Monoclinic NaBaCoF6 from first principles

The starting structure is that of LiCaNiF6 (P-31c), with Ni replaced by Co, Ca replaced by Ba, and Li replaced by Na.

VASP relaxed the atoms and the lattice in PBE+U, with PBE PAW potentials (F, Na_pv, Co, Ba_sv_GW), a 520 eV cutoff, Gaussian smearing of 0.05 eV, U = 3.32 eV on Co d and 5×5×2 k-points along the computed cell's own vectors. r2SCAN was run once at that geometry, with no U, from the same starting spins. The spins are collinear and spin–orbit coupling is left out, so no moment has an orbital part. An atom's moment is the part within a sphere round it, so the atoms' moments needn't add up to the cell's. In a test, such moments on V to Ni lay typically 0.2 to 0.4 μB from measured ordered moments. In a test, a search of spin orders like the one below ended with antiparallel spins for three in four known antiferromagnets, and with parallel ones for seven in eight ferromagnets.

Computing times, on virtual CPUs of a shared Intel Xeon server
Method | k-points | Work | Runs | Total CPU time
PBE+U (VASP) | 5×5×2 | 1 cell of 18 atoms, relaxed | 18 | 15 h
r2SCAN (VASP) | 5×5×2 | 1 cell of 18 atoms, fixed geometry | 1 | 2.2 h
A total includes any relaxation, mostly from another method's geometry, and further runs for band edges, spin states, other properties or references, whose cells and meshes can differ.

The PBE+U formation energy is against the pure elements, each relaxed by the same method but with no U on Co. It includes the fitted corrections of Wang et al. (2021) that the Materials Project uses: −0.462 eV for each F and −1.638 eV for each Co. In a test on known compounds, such values lay typically 0.05 eV per atom from measured enthalpies, and over 0.18 in one case of ten. It doesn't show whether the crystal is stable against other compounds.

The crystal is monoclinic (Cc). Its 18-atom cell in extended XYZ format, in Å:
18
Lattice="5.6864 0 -0.01 -2.8432 4.8717 0.005 -0.0191 0 10.8235" pbc="T T T"
F 2.1 0.245 1.602
F 1.595 3.194 6.982
F -0.753 4.605 7.019
F -0.868 1.901 6.972
F 3.658 2.917 3.779
F 4.448 1.656 1.565
F 1.984 2.949 1.555
F 3.609 0.193 3.817
F -1.611 3.206 9.243
F 1.241 1.644 3.827
F 0.757 4.656 9.234
F 0.805 1.933 9.196
Na 0.014 3.211 2.7
Na 2.847 1.639 8.107
Co -0.016 3.245 8.109
Co 2.837 1.605 2.692
Ba 2.804 4.854 10.814
Ba 2.813 4.868 5.403

Spin moments in μB, in the same order of atoms:
PBE+U: 0.13 0.09 0.13 0.09 0.13 0.09 0.10 0.09 0.09 0.09 0.09 0.13 0.00 0.00 3.28 3.28 0.01 0.01
r2SCAN: 0.15 0.09 0.15 0.10 0.15 0.09 0.10 0.09 0.10 0.10 0.09 0.15 0.00 0.00 3.25 3.24 0.01 0.01

Property | Method and value
Net spin moment of the 18-atom cell | PBE+U gives 8.00 μB, r2SCAN gives 8.01 μB
Formation energy | PBE+U gives −3.099 eV/atom
Volume | PBE+U gives 16.66 Å³ per atom

In PBE+U the state given has parallel spins, and a gap at the computed k-points. Its spins started with sizes of 4 μB on Co. The crystal was first relaxed from a start with parallel spins, and one other pattern of signs was then tried at that geometry. The first state was taken further. The other had antiparallel spins that cancel, and lay 3 meV per atom of Co above it. So small a difference leaves the true order open. The same was done from low starting moments on Co, which ended 35 meV per atom higher, with no moment on Co. While the symmetry was kept, the lowest of these states had partly filled d levels and no gap. So it was relaxed again with no symmetry, which lets the d orbitals fill otherwise. That lowered it by 65 meV per atom, and gave the structure and values here. The orders weren't compared again. Any distortions of under 0.02 Å were then averaged out. The crystal started in the space group P-31c and ended in Cc. That change may belong to this one state at 0 K, and need not be seen in a sample.